Relaxed structures: BN

Shear strain was applied to BN between [001] and [100]. The strain is the decrease of the right angle between them, in hundredths of a radian. Only the atoms relaxed in the strained cells.

BN (Fmm2), +2.25% shear strain between [001] and [100], relaxed in r2SCAN+rVV10 (our DFT code) (doubtful):
{"group": "Cm", "cell": {"a": 2.502, "b": 6.587, "c": 2.475, "beta": 119.07}, "sites": [["B", "2a", 0.0013, 0, 0.0001], ["N", "2a", 0.1653, 0.5, 0.3331]]}

BN (Fmm2), +2.25% shear strain between [001] and [100], relaxed in rVV10 (Quantum ESPRESSO):
{"group": "Cm", "cell": {"a": 2.521, "b": 6.662, "c": 2.494, "beta": 119.07}, "sites": [["B", "2a", 0.4987, 0.5, 0.9999], ["N", "2a", 0.3347, 0, 0.6669]]}

BN (Fmm2), +2.25% shear strain between [001] and [100], relaxed in LDA (VASP):
{"group": "Cm", "cell": {"a": 2.494, "b": 6.522, "c": 2.466, "beta": 119.07}, "sites": [["B", "2a", 0.0015, 0, 0.0001], ["N", "2a", 0.1651, 0.5, 0.3331]]}

BN (Fmm2), +4.5% shear strain between [001] and [100], relaxed in r2SCAN+rVV10 (our DFT code) (doubtful):
{"group": "Cm", "cell": {"a": 2.503, "b": 6.587, "c": 2.45, "beta": 118.1}, "sites": [["B", "2a", 0.0025, 0, 0.9999], ["N", "2a", 0.1641, 0.5, 0.3333]]}

BN (Fmm2), +4.5% shear strain between [001] and [100], relaxed in rVV10 (Quantum ESPRESSO):
{"group": "Cm", "cell": {"a": 2.522, "b": 6.662, "c": 2.47, "beta": 118.09}, "sites": [["B", "2a", 0.4976, 0.5, 0.0001], ["N", "2a", 0.3358, 0, 0.6667]]}

BN (Fmm2), +4.5% shear strain between [001] and [100], relaxed in LDA (VASP):
{"group": "Cm", "cell": {"a": 2.494, "b": 6.522, "c": 2.442, "beta": 118.1}, "sites": [["B", "2a", 0.4972, 0.5, 0.0001], ["N", "2a", 0.3362, 0, 0.6667]]}

BN (Fmm2), +6.75% shear strain between [001] and [100], relaxed in r2SCAN+rVV10 (our DFT code) (doubtful):
{"group": "Cm", "cell": {"a": 2.503, "b": 6.587, "c": 2.426, "beta": 117.11}, "sites": [["B", "2a", 0.0037, 0, 0.9996], ["N", "2a", 0.1629, 0.5, 0.3336]]}

BN (Fmm2), +6.75% shear strain between [001] and [100], relaxed in rVV10 (Quantum ESPRESSO):
{"group": "Cm", "cell": {"a": 2.523, "b": 6.662, "c": 2.445, "beta": 117.11}, "sites": [["B", "2a", 0.0035, 0, 0.9996], ["N", "2a", 0.1631, 0.5, 0.3336]]}

BN (Fmm2), +6.75% shear strain between [001] and [100], relaxed in LDA (VASP):
{"group": "Cm", "cell": {"a": 2.495, "b": 6.522, "c": 2.418, "beta": 117.11}, "sites": [["B", "2a", 0.0041, 0, 0.9997], ["N", "2a", 0.1625, 0.5, 0.3335]]}
